Trigonal Y3Ag4 from first principles

Y3Ag4 was modelled from Y3Pd4 (R-3) by replacing Pd by Ag.

The geometry is from r2SCAN (our DFT code, 500 eV cutoff) under symmetry constraints. Values from PBEsol (our DFT code) and the machine-learned potential PET-OMat-S follow a separate relaxation.

Computing times, on virtual CPUs of a shared Intel Xeon (Granite Rapids) server
Method | k-points | One run
r2SCAN (our DFT code) | 6×6×6 | 2.2 min on 4 CPUs
r2SCAN (VASP) | 6×6×6 | not given
PBEsol (our DFT code) | 6×6×6 | 3.6 min on 1 CPU
PET-OMat-S | n/a | under 1 s on 1 CPU
One run is the wall time to compute the 14-atom cell from scratch, at fixed geometry with those k-points, plus any analysis of its bands, orbitals and charges, which differs between methods.

The density of states is a broadened average over interpolated bands, and can be 20% or more from the value at the Fermi level itself.

data_Y3Ag4
_symmetry_space_group_name_H-M 'R-3'
_symmetry_Int_Tables_number 148
_cell_length_a 13.565
_cell_length_b 13.565
_cell_length_c 6.075
_cell_angle_alpha 90
_cell_angle_beta 90
_cell_angle_gamma 120
loop_
_atom_site_label
_atom_site_fract_x
_atom_site_fract_y
_atom_site_fract_z
Y1 0.1733 0.2166 0.2197
Ag1 0 0 0
Ag2 0 0 0.5
Ag3 0.271 0.0555 0.2934

Method | Formation energy (eV/atom) | Volume per atom (Å³) | Bulk modulus (GPa) | Density of states within 0.4 eV of E_F (states/eV per atom)
r2SCAN | −0.307 | 23.05 | n/a | 0.68
PBEsol | −0.317 | 22.24 | n/a | 0.73
PET-OMat-S | −0.326 | 23.43 | 65 | n/a

It has no band gap in r2SCAN.

At 0 K, PET-OMat-S finds no imaginary vibration at the zone centre.